Relaxed structures: CdHgSTe

One point defect at a time was put into CdHgSTe: S-on-Cd antisite; Te vacancy. The perfect cell has 36 atoms. Its lattice was held, and the atoms relaxed.

A neutral S-on-Cd antisite in CdHgSTe (P3m1), 36-atom cell, spin-polarized, relaxed in PBEsol (VASP):
{"group": "R3m", "cell": {"a": 13.119, "c": 21.514}, "sites": [["Cd", "3a", 0, 0, 0.1604], ["Cd", "3a", 0, 0, 0.494], ["Cd", "18c", 0.0117, 0.3436, 0.4955], ["Hg", "9b", 0.2084, 0.4168, 0.335], ["Hg", "9b", 0.222, 0.444, 0.0105], ["Hg", "9b", 0.2221, 0.111, 0.0065], ["S", "3a", 0, 0, 0.0444], ["S", "3a", 0, 0, 0.3769], ["S", "3a", 0, 0, 0.6906], ["S", "3a", 0, 0, 0.7844], ["S", "18c", 0, 0.3328, 0.0444], ["Te", "9b", 0.1941, 0.0971, 0.8772], ["Te", "9b", 0.2202, 0.4404, 0.2068], ["Te", "9b", 0.222, 0.111, 0.2132]]}

A neutral Te vacancy in CdHgSTe (P3m1), 36-atom cell, relaxed in PBEsol (VASP):
{"group": "R3m", "cell": {"a": 13.119, "c": 21.514}, "sites": [["Cd", "9b", 0.0857, 0.5429, 0.3779], ["Cd", "9b", 0.1071, 0.5535, 0.7161], ["Cd", "9b", 0.11, 0.2201, 0.382], ["Hg", "3a", 0, 0, 0.229], ["Hg", "3a", 0, 0, 0.5684], ["Hg", "3a", 0, 0, 0.7634], ["Hg", "18c", 0.0113, 0.3337, 0.9046], ["S", "9b", 0.1094, 0.2188, 0.9336], ["S", "9b", 0.1098, 0.5549, 0.264], ["S", "9b", 0.1107, 0.2214, 0.2657], ["Te", "3a", 0, 0, 0.0997], ["Te", "3a", 0, 0, 0.4368], ["Te", "18c", 0.0007, 0.337, 0.105]]}
